Crystal record: HfNb2Zr3GeSi2 (Amm2)

This crystal was built from Hf3Ti3GeSi2 (P-62m) by replacing Ti by Zr, then replacing 66.7% of the Hf by Nb in an ordered pattern.

Method
The geometry is from r2SCAN (our DFT code, 500 eV cutoff) under symmetry constraints. Values from the hybrid HSE06 (our DFT code), PBEsol (our DFT code) and the machine-learned potential PET-MAD-S 1.6 follow a separate relaxation.

Computing times, on virtual CPUs of a shared AMD EPYC server
Method | k-points | One run
r2SCAN (our DFT code) | 5×5×8 | 85 s on 1 CPU
r2SCAN (VASP) | 5×5×8 | not given
PBEsol (our DFT code) | 5×5×8 | 43 s on 1 CPU
r2SCAN+rVV10 (VASP) | 5×5×8 | not given
MN15-L (VASP) | 5×5×8 | not given
HSE06 (our DFT code) | 5×5×8 | 2.9 min on 6 CPUs
PET-MAD-S 1.6 | n/a | under 1 s on 1 CPU
PBEsol+DMFT (w2dynamics) | 10×6×6 | not given
One run is the wall time to compute the 9-atom cell from scratch, at fixed geometry with those k-points, plus any analysis of its bands, orbitals and charges, which differs between methods. DMFT's k-points and times are for primitive cells, which can have fewer atoms, and one run covers its bands and all the iterations of its loop.

HSE06 tends to make a metal's bands too wide and its moments too large, so a GGA is often nearer to measurement. The density of states is a broadened average over interpolated bands, and can be 20% or more from the value at the Fermi level itself.

Structure
The crystal is orthorhombic (Amm2). Its primitive cell in extended XYZ format, in Å:
9
Lattice="0 -6.2706 3.6272 0 6.2706 3.6272 -3.7031 0 0" pbc="T T T"
Si -1.852 -2.096 3.636
Si -1.852 2.096 3.636
Zr -1.852 -4.606 4.576
Zr -1.852 4.606 4.576
Zr -1.852 0 5.369
Ge 0 0 7.25
Nb 0 -2.586 5.754
Nb 0 2.586 5.754
Hf 0 0 2.975

Stability
At 0 K, PBEsol finds no imaginary vibration at the zone centre.

Properties
Property | Method and value
Formation energy (eV/atom) | r2SCAN gives −0.589, HSE06 gives −0.638, PBEsol gives −0.591, PET-MAD-S 1.6 gives −0.566
Volume per atom (Å³) | r2SCAN gives 18.72, HSE06 gives 18.56, PBEsol gives 18.24, PET-MAD-S 1.6 gives 18.70
Bulk modulus (GPa) | PET-MAD-S 1.6 gives 130
Density of states within 0.4 eV of E_F (states/eV per atom) | r2SCAN gives 0.45, HSE06 gives 0.29, PBEsol gives 0.54

It has no band gap in r2SCAN, and the states at the Fermi level are mainly Zr d and Nb d. It has none in HSE06 either. Dynamical mean-field theory (PBEsol+DMFT in w2dynamics; U = 3 eV and J = 0.48 eV on Nb d) describes the paramagnet at 600 K. Such results depend on U and J. The paramagnet is a Fermi liquid. It has a mass enhancement of 1.0 and no large unscreened d moment.